Relaxed structures: KNaTa2O6

Biaxial strain was applied to KNaTa2O6 in the (001) plane. Positive strain is tensile. Indices refer to the conventional cell of the ordered crystal (Amm2). On the cubic axes of the simpler crystal in which Na and K aren't told apart, (001) is of the type {110}. The atoms and the rest of the lattice relaxed, so that the only stress is the imposed one.

KNaTa2O6 (Amm2), +1.5% biaxial strain in the (001) plane, relaxed in PBEsol (VASP):
{"group": "Amm2", "cell": {"a": 8.056, "b": 5.698, "c": 5.555}, "sites": [["K", "2a", 0, 0, 0.5215], ["Na", "2b", 0.5, 0, 0.521], ["O", "2a", 0, 0, 0.0217], ["O", "2b", 0.5, 0, 0.0218], ["O", "8f", 0.2545, 0.2499, 0.2718], ["Ta", "4c", 0.2522, 0, 0.0214]]}

KNaTa2O6 (Amm2), +3% biaxial strain in the (001) plane, relaxed in PBEsol (VASP):
{"group": "Amm2", "cell": {"a": 8.175, "b": 5.783, "c": 5.498}, "sites": [["K", "2a", 0, 0, 0.5215], ["Na", "2b", 0.5, 0, 0.521], ["O", "2a", 0, 0, 0.0216], ["O", "2b", 0.5, 0, 0.0218], ["O", "8f", 0.2543, 0.2499, 0.2718], ["Ta", "4c", 0.2523, 0, 0.0214]]}

KNaTa2O6 (Amm2), +4.5% biaxial strain in the (001) plane, relaxed in PBEsol (VASP):
{"group": "Amm2", "cell": {"a": 8.294, "b": 5.867, "c": 5.444}, "sites": [["K", "2a", 0, 0, 0.5211], ["Na", "2b", 0.5, 0, 0.5193], ["O", "2a", 0, 0, 0.0218], ["O", "2b", 0.5, 0, 0.0224], ["O", "8f", 0.2541, 0.25, 0.2727], ["Ta", "4c", 0.2525, 0, 0.0203]]}

KNaTa2O6 (Amm2), +4.5% biaxial strain in the (001) plane, other dimensions held, relaxed in PBEsol (VASP) (doubtful):
{"group": "Amm2", "cell": {"a": 8.294, "b": 5.867, "c": 5.614}, "sites": [["K", "2a", 0, 0, 0.5177], ["Na", "2b", 0.5, 0, 0.4955], ["O", "2a", 0, 0, 0.0259], ["O", "2b", 0.5, 0, 0.0318], ["O", "8f", 0.254, 0.248, 0.7814], ["Ta", "4c", 0.2525, 0, 0.0098]]}
